Crystal record: Sr8Ag (I4/mmm)

The starting structure is a calculated one from the Alexandria database (agm003266639).

How was it computed?
Our DFT code relaxed the cell in r2SCAN, with our DFT code's soft PAW datasets, plane waves to 500 eV, Gaussian smearing of 0.1 eV. That geometry also served for the hybrid HSE06 (our DFT code). A copy was also relaxed with PBEsol (our DFT code) and the machine-learned potential MACE-MPA-0.

Computing times, on virtual CPUs of a shared AMD EPYC server
Method | k-points | One run
r2SCAN (our DFT code) | 7×7×7 | 93 s on 1 CPU
r2SCAN (VASP) | 7×7×7 | not given
PBEsol (our DFT code) | 7×7×7 | 52 s on 1 CPU
TASK (VASP) | 7×7×7 | not given
r2SCAN+rVV10+SOC (our DFT code) | 7×7×7 | 74 s on 4 CPUs
HSE06 (our DFT code) | 7×7×7 | 58 s on 16 CPUs
MACE-MPA-0 | n/a | under 1 s on 1 CPU
One run is the wall time to compute the 9-atom cell from scratch, at fixed geometry with those k-points, plus any analysis of its bands, orbitals and charges, which differs between methods.

HSE06 tends to make a metal's bands too wide and its moments too large, so a GGA is often nearer to measurement. The density of states is a broadened average over interpolated bands, and can be 20% or more from the value at the Fermi level itself.

Where are the atoms?
The crystal is tetragonal (I4/mmm). Its primitive cell in extended XYZ format, in Å:
9
Lattice="0 0 -4.4871 7.0353 -7.0353 -2.2435 -7.0353 -7.0353 2.2435" pbc="T T T"
Sr -2.056 -2.056 -2.244
Sr -4.979 -4.979 0
Sr 2.056 -2.056 -2.244
Sr 4.979 -4.979 -4.487
Sr -2.314 -7.035 -2.244
Sr 2.314 -7.035 -2.244
Sr 0 -9.35 0
Sr 0 -4.721 0
Ag 0 0 0

What is known of its stability?
At 0 K, PBEsol finds a vibration that is very soft or unstable. In r2SCAN it is unstable against its elements.

What does the calculation predict?
Property | Method and value
Formation energy (eV/atom) | r2SCAN gives 0.035, PBEsol gives 0.021, MACE-MPA-0 gives 0.008
Volume per atom (Å³) | r2SCAN gives 49.35, PBEsol gives 45.68, MACE-MPA-0 gives 49.16
Bulk modulus (GPa) | PBEsol gives 13, MACE-MPA-0 gives 11
Density of states at E_F (states/eV per atom) | r2SCAN gives 1.05, HSE06 gives 0.92, PBEsol gives 1.02
Shear modulus (GPa) | PBEsol gives 8, MACE-MPA-0 gives 5
Highest phonon at Γ (cm⁻¹) | PBEsol gives 111, MACE-MPA-0 gives 100

It has no band gap in r2SCAN. It has none in HSE06 either.